Relaxed structures: BiSb3Se4Te2

Biaxial strain was applied to BiSb3Se4Te2 in the (001) plane. Positive strain is tensile. Indices refer to the conventional cell of the ordered crystal (Pm). On the hexagonal axes of the simpler crystal in which Sb and Bi aren't told apart, (001) is of the type {0001}. The atoms and the rest of the lattice relaxed, so that the only stress is the imposed one.

BiSb3Se4Te2 (Pm), -3% biaxial strain in the (001) plane, relaxed in PBE+D3(BJ) (GPAW):
{"group": "Pm", "cell": {"a": 6.951, "b": 4.004, "c": 10.172, "beta": 103.07}, "sites": [["Bi", "1b", 0.1001, 0.5, 0.794], ["Sb", "1a", 0.3987, 0, 0.2033], ["Sb", "1a", 0.5905, 0, 0.7802], ["Sb", "1b", 0.9077, 0.5, 0.2231], ["Se", "1a", 0.2179, 0, 0.6253], ["Se", "1a", 0.7888, 0, 0.3742], ["Se", "1b", 0.2904, 0.5, 0.3661], ["Se", "1b", 0.7022, 0.5, 0.6257], ["Te", "1a", 0.9953, 0, 0.0075], ["Te", "1b", 0.5085, 0.5, 0.0006]]}

BiSb3Se4Te2 (Pm), -1.5% biaxial strain in the (001) plane, relaxed in PBE+D3(BJ) (GPAW):
{"group": "Pm", "cell": {"a": 7.059, "b": 4.066, "c": 10.023, "beta": 103.51}, "sites": [["Bi", "1b", 0.0994, 0.5, 0.7916], ["Sb", "1a", 0.3994, 0, 0.2058], ["Sb", "1a", 0.5906, 0, 0.7808], ["Sb", "1b", 0.9077, 0.5, 0.2225], ["Se", "1a", 0.2186, 0, 0.6242], ["Se", "1a", 0.7897, 0, 0.374], ["Se", "1b", 0.2899, 0.5, 0.3674], ["Se", "1b", 0.701, 0.5, 0.6257], ["Te", "1a", 0.9965, 0, 0.0066], ["Te", "1b", 0.5071, 0.5, 0.0014]]}

BiSb3Se4Te2 (Pm), +1.5% biaxial strain in the (001) plane, relaxed in PBE+D3(BJ) (GPAW):
{"group": "Pm", "cell": {"a": 7.274, "b": 4.19, "c": 9.727, "beta": 104.35}, "sites": [["Bi", "1b", 0.0987, 0.5, 0.7884], ["Sb", "1a", 0.3991, 0, 0.2087], ["Sb", "1a", 0.5899, 0, 0.7796], ["Sb", "1b", 0.9083, 0.5, 0.2241], ["Se", "1a", 0.2203, 0, 0.6229], ["Se", "1a", 0.7924, 0, 0.3752], ["Se", "1b", 0.2883, 0.5, 0.3688], ["Se", "1b", 0.699, 0.5, 0.6246], ["Te", "1a", 0.999, 0, 0.0056], ["Te", "1b", 0.505, 0.5, 0.0021]]}

BiSb3Se4Te2 (Pm), +3% biaxial strain in the (001) plane, relaxed in PBE+D3(BJ) (GPAW):
{"group": "Pm", "cell": {"a": 7.381, "b": 4.252, "c": 9.579, "beta": 104.76}, "sites": [["Bi", "1b", 0.099, 0.5, 0.7874], ["Sb", "1a", 0.3973, 0, 0.2091], ["Sb", "1a", 0.5887, 0, 0.7779], ["Sb", "1b", 0.909, 0.5, 0.2262], ["Se", "1a", 0.2221, 0, 0.6223], ["Se", "1a", 0.795, 0, 0.3764], ["Se", "1b", 0.2865, 0.5, 0.3692], ["Se", "1b", 0.6979, 0.5, 0.6239], ["Te", "1a", 0.001, 0, 0.0052], ["Te", "1b", 0.5035, 0.5, 0.0024]]}

BiSb3Se4Te2 (Pm), +3% biaxial strain in the (001) plane, other dimensions held, relaxed in PBE+D3(BJ) (GPAW):
{"group": "Pm", "cell": {"a": 7.381, "b": 4.252, "c": 9.893, "beta": 104.32}, "sites": [["Bi", "1b", 0.1017, 0.5, 0.7935], ["Sb", "1a", 0.394, 0, 0.2028], ["Sb", "1a", 0.5883, 0, 0.7805], ["Sb", "1b", 0.9093, 0.5, 0.2236], ["Se", "1a", 0.2251, 0, 0.6307], ["Se", "1a", 0.7936, 0, 0.368], ["Se", "1b", 0.2835, 0.5, 0.3611], ["Se", "1b", 0.7, 0.5, 0.6324], ["Te", "1a", 0.0014, 0, 0.0051], ["Te", "1b", 0.5031, 0.5, 0.0023]]}
